Relaxed structures: RbFe2Bi2

In RbFe2Bi2, the spins of the Fe atoms were started parallel, alternating in sign from one plane of Fe to the next, or absent. Indices refer to the conventional cell of the ordered crystal (I4/mmm). The atoms, the lattice and the sizes of the moments relaxed in each state.

RbFe2Bi2 (I4/mmm), spins ferromagnetic, relaxed in PBEsol:
{"group": "I4/mmm", "cell": {"a": 3.556, "c": 19.274}, "sites": [["Bi", "4e", 0, 0, 0.3558], ["Fe", "4d", 0, 0.5, 0.25], ["Rb", "2a", 0, 0, 0]]}

RbFe2Bi2 (I4/mmm), spins alternating (001) planes, relaxed in PBEsol:
{"group": "I4/mmm", "cell": {"a": 3.558, "c": 19.271}, "sites": [["Bi", "4e", 0, 0, 0.3557], ["Fe", "4d", 0, 0.5, 0.25], ["Rb", "2a", 0, 0, 0]]}

RbFe2Bi2 (I4/mmm), spins alternating (100) planes, relaxed in PBEsol:
{"group": "I4/mmm", "cell": {"a": 3.868, "c": 17.341}, "sites": [["Bi", "4e", 0, 0, 0.354], ["Fe", "4d", 0, 0.5, 0.25], ["Rb", "2a", 0, 0, 0]]}

RbFe2Bi2 (started in I4/mmm), spins alternating (110) planes, relaxed in PBEsol:
{"group": "Fmmm", "cell": {"a": 5.104, "b": 5.29, "c": 18.431}, "sites": [["Bi", "8i", 0, 0, 0.3556], ["Fe", "8f", 0.25, 0.25, 0.25], ["Rb", "4a", 0, 0, 0]]}

RbFe2Bi2 (I4/mmm), no spin, relaxed in PBEsol:
{"group": "I4/mmm", "cell": {"a": 3.748, "c": 17.413}, "sites": [["Bi", "4e", 0, 0, 0.3518], ["Fe", "4d", 0, 0.5, 0.25], ["Rb", "2a", 0, 0, 0]]}
